Trigonal LiHg3O2 from first principles

This crystal was modelled from AgCu3O2 (R-3m; itself made from Cu2O by substitution) by replacing Ag by Li, then replacing Cu by Hg.

Method
PBEsol: plane-wave DFT (VASP), gave the structure
SevenNet-l3i5: machine-learned potential, relaxed for itself

Computing times, on virtual CPUs of a shared server
Method | k-points | One run
PBEsol (VASP) | 8×8×8 | 76 s on 1 CPU
r2SCAN+rVV10 (VASP) | 8×8×8 | 4.5 min on 12 CPUs
SevenNet-l3i5 | n/a | 1 s on 1 CPU
One run is the wall time to compute the 6-atom cell from scratch, at fixed geometry with those k-points, plus any analysis of its bands, orbitals and charges, which differs between methods.

The cell's proportions changed by 33% as it relaxed. A machine-learned potential finds that this structure, once disturbed, distorts and gains at least 174 meV per atom. The density of states is a broadened average over interpolated bands, and can be 20% or more from the value at the Fermi level itself.

Structure
The crystal is trigonal (R-3m). Its primitive cell in POSCAR format:
LiHg3O2
1.0
3.7752 2.1796 2.3486
-3.7752 2.1796 2.3486
0 -4.3592 2.3486
O Hg Li
2 3 1
Direct
0.261 0.261 0.261
0.739 0.739 0.739
0 0.5 0.5
0.5 0 0.5
0.5 0.5 0
0 0 0

Stability
At 0 K, PBEsol finds it unstable, with imaginary vibration at the zone centre (down to 203i cm⁻¹).

Properties
Method | Formation energy (eV/atom) | Volume per atom (Å³) | Density of states at E_F (states/eV per atom) | Highest phonon at Γ (cm⁻¹)
PBEsol | −0.376 | 19.32 | 0.24 | 713
SevenNet-l3i5 | −0.340 | 19.95 | n/a | 744

It has no band gap in PBEsol. Local-orbital LDA in the program SIESTA disagrees on the formation energy, giving −0.658 eV/atom.